Computed properties of ZrMoGe2Si2 (Amm2)

ZrMoGe2Si2 was derived from VWGe2Si2 (Amm2; itself made from WSi2 by substitution) by replacing V by Zr, then replacing W by Mo.

We optimised the atoms and lattice with plane-wave r2SCAN in our DFT code, keeping the symmetry. For comparison we relaxed it with PBE (our DFT code) and the machine-learned potential PET-OMAD-S.

Computing times, on virtual CPUs of a shared Intel Xeon (Granite Rapids) server
Method | k-points | One run
r2SCAN (our DFT code) | 8×9×9 | 3.2 min on 1 CPU
r2SCAN (VASP) | 8×9×9 | not given
PBE (our DFT code) | 8×9×9 | 1.7 min on 1 CPU
r2SCAN+SOC (our DFT code) | 8×9×9 | 6.6 min on 2 CPUs
PET-OMAD-S | n/a | under 1 s on 1 CPU
One run is the wall time to compute the 6-atom cell from scratch, at fixed geometry with those k-points, plus any analysis of its bands, orbitals and charges, which differs between methods.

The density of states is a broadened average over interpolated bands, and can be 20% or more from the value at the Fermi level itself.

The crystal is orthorhombic, Amm2 (No. 38), with a = 4.726 Å, b = 4.755 Å, c = 8.388 Å. Its sites are Si 2a (0, 0, 0.336), 2b (1/2, 0, 0.833); Zr 2a (0, 0, 0.999); Ge 2a (0, 0, 0.668), 2b (1/2, 0, 0.168); Mo 2b (1/2, 0, 0.496).

Property | r2SCAN | PBE | PET-OMAD-S
Formation energy (eV/atom) | −0.220 | −0.275 | −0.384
Volume per atom (Å³) | 15.71 | 15.95 | 15.41
Bulk modulus (GPa) | n/a | n/a | 147
Density of states within 0.4 eV of E_F (states/eV per atom) | 0.37 | 0.42 | n/a

It has no band gap in r2SCAN, and the states at the Fermi level are mainly Zr d and Mo d.

At 0 K, PET-OMAD-S finds no imaginary vibration in a supercell of 48 atoms.